Relaxed structures: Al3PAs2

One point defect at a time was put into Al3PAs2: Al vacancy (next to 4 As); P vacancy; Li interstitial. The perfect cell has 30 atoms. Its lattice was held, and the atoms relaxed.

Al3PAs2 (I-4m2), relaxed in rSCAN (GPAW):
{"group": "I-4m2", "cell": {"a": 3.966, "c": 16.817}, "sites": [["Al", "2b", 0, 0, 0.5], ["Al", "4e", 0, 0, 0.1705], ["As", "4f", 0, 0.5, 0.0852], ["P", "2d", 0, 0.5, 0.75]]}

A neutral Al vacancy (next to 4 As) in Al3PAs2 (I-4m2), 30-atom cell, spin-polarized, relaxed in r2SCAN (VASP):
{"group": "I-4", "cell": {"a": 8.868, "c": 16.816}, "sites": [["Al", "4f", 0, 0.5, 0.5795], ["Al", "8g", 0.0975, 0.2019, 0.4197], ["Al", "8g", 0.0995, 0.2016, 0.0801], ["Al", "8g", 0.1053, 0.1988, 0.7494], ["As", "4e", 0, 0, 0.3353], ["As", "8g", 0.0968, 0.6932, 0.1663], ["As", "8g", 0.097, 0.7015, 0.8353], ["P", "2a", 0, 0, 0], ["P", "8g", 0.1016, 0.7009, 0.5009]]}

A neutral Al vacancy (next to 4 As) in Al3PAs2 (I-4m2), 30-atom cell, spin-polarized, relaxed in PBEsol (Quantum ESPRESSO) (doubtful):
{"group": "I-4", "cell": {"a": 8.869, "c": 16.811}, "sites": [["Al", "4f", 0, 0.5, 0.5802], ["Al", "8g", 0.0952, 0.2037, 0.0801], ["Al", "8g", 0.0982, 0.2049, 0.4193], ["Al", "8g", 0.1156, 0.1955, 0.751], ["As", "4e", 0, 0, 0.3347], ["As", "8g", 0.0865, 0.6713, 0.1697], ["As", "8g", 0.0946, 0.7056, 0.8347], ["P", "2a", 0, 0, 0], ["P", "8g", 0.1023, 0.7011, 0.5016]]}

A neutral P vacancy in Al3PAs2 (I-4m2), 30-atom cell, spin-polarized, relaxed in r2SCAN (VASP):
{"group": "I-4", "cell": {"a": 8.868, "c": 16.816}, "sites": [["Al", "2a", 0, 0, 0], ["Al", "4e", 0, 0, 0.3307], ["Al", "8g", 0.0968, 0.6914, 0.8201], ["Al", "8g", 0.0992, 0.7006, 0.1698], ["Al", "8g", 0.1029, 0.7, 0.4997], ["As", "4f", 0, 0.5, 0.0848], ["As", "8g", 0.0957, 0.2032, 0.9122], ["As", "8g", 0.0981, 0.205, 0.5869], ["P", "8g", 0.0997, 0.2005, 0.2513]]}

A neutral P vacancy in Al3PAs2 (I-4m2), 30-atom cell, spin-polarized, relaxed in PBEsol (Quantum ESPRESSO):
{"group": "I-4", "cell": {"a": 8.869, "c": 16.811}, "sites": [["Al", "2a", 0, 0, 0], ["Al", "4e", 0, 0, 0.3306], ["Al", "8g", 0.0953, 0.6874, 0.8178], ["Al", "8g", 0.0987, 0.7012, 0.1699], ["Al", "8g", 0.1039, 0.7003, 0.4996], ["As", "4f", 0, 0.5, 0.0848], ["As", "8g", 0.0941, 0.2039, 0.9116], ["As", "8g", 0.0977, 0.2063, 0.5874], ["P", "8g", 0.1011, 0.2003, 0.2513]]}

A neutral Li interstitial in Al3PAs2 (I-4m2), 30-atom cell, relaxed in r2SCAN (VASP):
{"group": "I-4", "cell": {"a": 8.868, "c": 16.816}, "sites": [["Al", "2c", 0, 0.5, 0.25], ["Al", "4f", 0, 0.5, 0.5763], ["Al", "8g", 0.0976, 0.2016, 0.0778], ["Al", "8g", 0.1005, 0.2004, 0.421], ["Al", "8g", 0.1022, 0.1939, 0.75], ["As", "4e", 0, 0, 0.3364], ["As", "8g", 0.0992, 0.6988, 0.1644], ["As", "8g", 0.1009, 0.7022, 0.8357], ["Li", "2d", 0, 0.5, 0.75], ["P", "2a", 0, 0, 0], ["P", "8g", 0.1, 0.701, 0.4997]]}

A neutral Li interstitial in Al3PAs2 (I-4m2), 30-atom cell, relaxed in PBEsol (Quantum ESPRESSO):
{"group": "I-4", "cell": {"a": 8.869, "c": 16.811}, "sites": [["Al", "2c", 0, 0.5, 0.25], ["Al", "4f", 0, 0.5, 0.5764], ["Al", "8g", 0.0971, 0.202, 0.0773], ["Al", "8g", 0.1006, 0.2005, 0.4213], ["Al", "8g", 0.1019, 0.1942, 0.75], ["As", "4e", 0, 0, 0.3367], ["As", "8g", 0.0994, 0.6988, 0.1644], ["As", "8g", 0.1013, 0.7027, 0.836], ["Li", "2d", 0, 0.5, 0.75], ["P", "2a", 0, 0, 0], ["P", "8g", 0.0998, 0.701, 0.4998]]}

A neutral Li interstitial in Al3PAs2 (I-4m2), 30-atom cell, relaxed in rSCAN (GPAW):
{"group": "I-4", "cell": {"a": 8.869, "c": 16.817}, "sites": [["Al", "2c", 0, 0.5, 0.25], ["Al", "4f", 0, 0.5, 0.5763], ["Al", "8g", 0.0974, 0.2017, 0.0777], ["Al", "8g", 0.1006, 0.2004, 0.421], ["Al", "8g", 0.1022, 0.1939, 0.75], ["As", "4e", 0, 0, 0.3364], ["As", "8g", 0.0993, 0.6988, 0.1644], ["As", "8g", 0.101, 0.7024, 0.8358], ["Li", "2d", 0, 0.5, 0.75], ["P", "2a", 0, 0, 0], ["P", "8g", 0.1, 0.701, 0.4997]]}
